Sr2BiCrO5 (Ima2)

The starting structure is that of Sr2ScGaO5 (Ima2), with Ga replaced by Cr, and Sc replaced by Bi.

Method
VASP relaxed the atoms and the lattice in PBE+U, with PBE PAW potentials (O, Cr_pv, Sr_sv, Bi), a 520 eV cutoff, Gaussian smearing of 0.05 eV, U = 3.7 eV on Cr d and 4×4×4 k-points along the computed cell's own vectors. r2SCAN was run once at that geometry, with no U, from the same starting spins. Its potential for Cr has the 3p shell in the core. The spins are collinear and spin–orbit coupling is left out, so no moment has an orbital part. An atom's moment is the part within a sphere round it, so the atoms' moments needn't add up to the cell's. In a test, such moments on V to Ni lay typically 0.2 to 0.4 μB from measured ordered moments. In a test, a search of spin orders like the one below ended with antiparallel spins for three in four known antiferromagnets, and with parallel ones for seven in eight ferromagnets.

Computing times, on virtual CPUs of a shared Intel Xeon server
Method | k-points | Work | Runs | Total CPU time
PBE+U (VASP) | 4×4×4 | 1 cell of 18 atoms, relaxed | 7 | 2 h
r2SCAN (VASP) | 4×4×4 | 1 cell of 18 atoms, fixed geometry | 1 | 48 min
A total includes any relaxation, mostly from another method's geometry, and further runs for band edges, spin states, other properties or references, whose cells and meshes can differ.

A machine-learned potential finds that the relaxed structure, once disturbed, distorts and gains about 13 meV per atom or more. The atoms moved far, or the cell changed much in shape, as it relaxed. So its bonds may not be those of the starting structure. The PBE+U formation energy is against the pure elements, each relaxed by the same method but with no U on Cr. It includes the fitted corrections of Wang et al. (2021) that the Materials Project uses: −0.687 eV for each O and −1.999 eV for each Cr. In a test on known compounds, such values lay typically 0.05 eV per atom from measured enthalpies, and over 0.18 in one case of ten. It doesn't show whether the crystal is stable against other compounds.

Structure
The crystal is orthorhombic, Ima2 (No. 46), with a = 15.697 Å, b = 6.260 Å, c = 6.424 Å. These and the sites are of the conventional cell, and the computed one has 18 atoms.

Element | Site | Position | Spin moment in PBE+U (μB) | Spin moment in r2SCAN (μB)
O | 8c | 0.0359, 0.2616, 0.2539 | 0.00 | −0.01
O | 8c | 0.6491, 0.1155, 0.0872 | −0.06 | −0.05
O | 4b | 1/4, 0.2007, 0.4347 | −0.04 | −0.02
Cr | 4b | 1/4, 0.0297, 0.0464 | 2.99 | 2.87
Sr | 8c | 0.1189, 0.0017, 0.4858 | 0.00 | 0.00
Bi | 4a | 0, 0, 0.0095 | 0.00 | 0.00

Results
Property | Method and value
Net spin moment of the 18-atom cell | PBE+U gives 6.00 μB, r2SCAN gives 5.99 μB
Formation energy | PBE+U gives −2.336 eV/atom
Volume | PBE+U gives 17.54 Å³ per atom

In PBE+U the state given has parallel spins, and a gap at the computed k-points. Its spins started with sizes of 4 μB on Cr. The crystal was first relaxed from a start with parallel spins, and one other pattern of signs was then tried at that geometry. The first state is the one given. The other had antiparallel spins that cancel, and lay 4 meV per atom of Cr above it. So small a difference leaves the true order open. The relaxation kept the symmetry of the atoms and their starting spins. Any distortions of under 0.02 Å were then averaged out.